Relaxed structures: YCu2As2

In YCu2As2, every Cu atom was replaced by Pd or Au. Each began in the structure of YCu2As2, and the atoms and the lattice relaxed within its symmetry.

YCu2As2 (P-3m1), relaxed in AM05 (VASP):
{"group": "P-3m1", "cell": {"a": 4.03, "c": 6.427}, "sites": [["As", "2d", "1/3", "2/3", 0.736], ["Cu", "2d", "1/3", "2/3", 0.3541], ["Y", "1a", 0, 0, 0]]}

YCu2As2 (P-3m1), relaxed in LAK (VASP):
{"group": "P-3m1", "cell": {"a": 4.112, "c": 6.605}, "sites": [["As", "2d", "1/3", "2/3", 0.7377], ["Cu", "2d", "1/3", "2/3", 0.3583], ["Y", "1a", 0, 0, 0]]}

YCu2As2 (P-3m1), relaxed in OFR2 (VASP):
{"group": "P-3m1", "cell": {"a": 4.035, "c": 6.461}, "sites": [["As", "2d", "1/3", "2/3", 0.7364], ["Cu", "2d", "1/3", "2/3", 0.3554], ["Y", "1a", 0, 0, 0]]}

YCu2As2 (P-3m1), relaxed in HSE06 (our DFT code):
{"group": "P-3m1", "cell": {"a": 4.09, "c": 6.472}, "sites": [["As", "2d", "1/3", "2/3", 0.7389], ["Cu", "2d", "1/3", "2/3", 0.3541], ["Y", "1a", 0, 0, 0]]}

YCu2As2 (P-3m1), relaxed in HISS+SOC (our DFT code):
{"group": "P-3m1", "cell": {"a": 4.085, "c": 6.456}, "sites": [["As", "2d", "1/3", "2/3", 0.7389], ["Cu", "2d", "1/3", "2/3", 0.3544], ["Y", "1a", 0, 0, 0]]}

YCu2As2 (P-3m1), relaxed in optB88-vdW (CP2K):
{"group": "P-3m1", "cell": {"a": 4.126, "c": 6.526}, "sites": [["As", "2d", "1/3", "2/3", 0.7396], ["Cu", "2d", "1/3", "2/3", 0.3512], ["Y", "1a", 0, 0, 0]]}

YPd2As2 (P-3m1), relaxed in PBEsol (our DFT code):
{"group": "P-3m1", "cell": {"a": 4.145, "c": 6.404}, "sites": [["As", "2d", "1/3", "2/3", 0.7464], ["Pd", "2d", "1/3", "2/3", 0.3605], ["Y", "1a", 0, 0, 0]]}

YPd2As2 (P-3m1), relaxed in AM05 (VASP):
{"group": "P-3m1", "cell": {"a": 4.143, "c": 6.403}, "sites": [["As", "2d", "1/3", "2/3", 0.7463], ["Pd", "2d", "1/3", "2/3", 0.3608], ["Y", "1a", 0, 0, 0]]}

YPd2As2 (P-3m1), relaxed in LAK (VASP):
{"group": "P-3m1", "cell": {"a": 4.249, "c": 6.578}, "sites": [["As", "2d", "1/3", "2/3", 0.7467], ["Pd", "2d", "1/3", "2/3", 0.3611], ["Y", "1a", 0, 0, 0]]}

YPd2As2 (P-3m1), relaxed in OFR2 (VASP):
{"group": "P-3m1", "cell": {"a": 4.149, "c": 6.454}, "sites": [["As", "2d", "1/3", "2/3", 0.7468], ["Pd", "2d", "1/3", "2/3", 0.3619], ["Y", "1a", 0, 0, 0]]}

YPd2As2 (P-3m1), relaxed in HSE06 (our DFT code):
{"group": "P-3m1", "cell": {"a": 4.19, "c": 6.4}, "sites": [["As", "2d", "1/3", "2/3", 0.7436], ["Pd", "2d", "1/3", "2/3", 0.3587], ["Y", "1a", 0, 0, 0]]}

YPd2As2 (P-3m1), relaxed in HISS+SOC (our DFT code):
{"group": "P-3m1", "cell": {"a": 4.193, "c": 6.362}, "sites": [["As", "2d", "1/3", "2/3", 0.7423], ["Pd", "2d", "1/3", "2/3", 0.3574], ["Y", "1a", 0, 0, 0]]}

YPd2As2 (P-3m1), relaxed in optB88-vdW (CP2K):
{"group": "P-3m1", "cell": {"a": 4.235, "c": 6.492}, "sites": [["As", "2d", "1/3", "2/3", 0.7502], ["Pd", "2d", "1/3", "2/3", 0.359], ["Y", "1a", 0, 0, 0]]}

YAu2As2 (P-3m1), relaxed in PBEsol (our DFT code):
{"group": "P-3m1", "cell": {"a": 4.378, "c": 6.299}, "sites": [["As", "2d", "1/3", "2/3", 0.7378], ["Au", "2d", "1/3", "2/3", 0.3042], ["Y", "1a", 0, 0, 0]]}

YAu2As2 (P-3m1), relaxed in AM05 (VASP):
{"group": "P-3m1", "cell": {"a": 4.375, "c": 6.299}, "sites": [["As", "2d", "1/3", "2/3", 0.7375], ["Au", "2d", "1/3", "2/3", 0.3042], ["Y", "1a", 0, 0, 0]]}

YAu2As2 (P-3m1), relaxed in LAK (VASP):
{"group": "P-3m1", "cell": {"a": 4.446, "c": 6.593}, "sites": [["As", "2d", "1/3", "2/3", 0.7384], ["Au", "2d", "1/3", "2/3", 0.3002], ["Y", "1a", 0, 0, 0]]}

YAu2As2 (P-3m1), relaxed in OFR2 (VASP):
{"group": "P-3m1", "cell": {"a": 4.382, "c": 6.333}, "sites": [["As", "2d", "1/3", "2/3", 0.7381], ["Au", "2d", "1/3", "2/3", 0.3042], ["Y", "1a", 0, 0, 0]]}

YAu2As2 (P-3m1), relaxed in HSE06 (our DFT code):
{"group": "P-3m1", "cell": {"a": 4.38, "c": 6.44}, "sites": [["As", "2d", "1/3", "2/3", 0.7431], ["Au", "2d", "1/3", "2/3", 0.3134], ["Y", "1a", 0, 0, 0]]}

YAu2As2 (P-3m1), relaxed in HISS+SOC (our DFT code):
{"group": "P-3m1", "cell": {"a": 4.359, "c": 6.412}, "sites": [["As", "2d", "1/3", "2/3", 0.7392], ["Au", "2d", "1/3", "2/3", 0.3117], ["Y", "1a", 0, 0, 0]]}

YAu2As2 (P-3m1), relaxed in optB88-vdW (CP2K):
{"group": "P-3m1", "cell": {"a": 4.467, "c": 6.407}, "sites": [["As", "2d", "1/3", "2/3", 0.7386], ["Au", "2d", "1/3", "2/3", 0.3002], ["Y", "1a", 0, 0, 0]]}

YPd2As2 (P-3m1), held on the lattice of YCu2As2, relaxed in r2SCAN (our DFT code):
{"group": "P-3m1", "cell": {"a": 4.053, "c": 6.531}, "sites": [["As", "2d", "1/3", "2/3", 0.7491], ["Pd", "2d", "1/3", "2/3", 0.3677], ["Y", "1a", 0, 0, 0]]}

YPd2As2 (P-3m1), held on the lattice of YCu2As2, relaxed in PBEsol (our DFT code):
{"group": "P-3m1", "cell": {"a": 4.027, "c": 6.424}, "sites": [["As", "2d", "1/3", "2/3", 0.7507], ["Pd", "2d", "1/3", "2/3", 0.3662], ["Y", "1a", 0, 0, 0]]}

YPd2As2 (P-3m1), held on the lattice of YCu2As2, relaxed in AM05 (VASP):
{"group": "P-3m1", "cell": {"a": 4.03, "c": 6.427}, "sites": [["As", "2d", "1/3", "2/3", 0.7503], ["Pd", "2d", "1/3", "2/3", 0.3661], ["Y", "1a", 0, 0, 0]]}

YPd2As2 (P-3m1), held on the lattice of YCu2As2, relaxed in LAK (VASP):
{"group": "P-3m1", "cell": {"a": 4.102, "c": 6.632}, "sites": [["As", "2d", "1/3", "2/3", 0.7502], ["Pd", "2d", "1/3", "2/3", 0.3669], ["Y", "1a", 0, 0, 0]]}

YPd2As2 (P-3m1), held on the lattice of YCu2As2, relaxed in OFR2 (VASP):
{"group": "P-3m1", "cell": {"a": 4.036, "c": 6.458}, "sites": [["As", "2d", "1/3", "2/3", 0.751], ["Pd", "2d", "1/3", "2/3", 0.3669], ["Y", "1a", 0, 0, 0]]}

YPd2As2 (P-3m1), held on the lattice of YCu2As2, relaxed in HSE06 (our DFT code):
{"group": "P-3m1", "cell": {"a": 4.091, "c": 6.473}, "sites": [["As", "2d", "1/3", "2/3", 0.7465], ["Pd", "2d", "1/3", "2/3", 0.3652], ["Y", "1a", 0, 0, 0]]}

YPd2As2 (P-3m1), held on the lattice of YCu2As2, relaxed in HISS+SOC (our DFT code):
{"group": "P-3m1", "cell": {"a": 4.086, "c": 6.457}, "sites": [["As", "2d", "1/3", "2/3", 0.7456], ["Pd", "2d", "1/3", "2/3", 0.3656], ["Y", "1a", 0, 0, 0]]}

YPd2As2 (P-3m1), held on the lattice of YCu2As2, relaxed in optB88-vdW (CP2K):
{"group": "P-3m1", "cell": {"a": 4.124, "c": 6.532}, "sites": [["As", "2d", "1/3", "2/3", 0.7532], ["Pd", "2d", "1/3", "2/3", 0.3647], ["Y", "1a", 0, 0, 0]]}
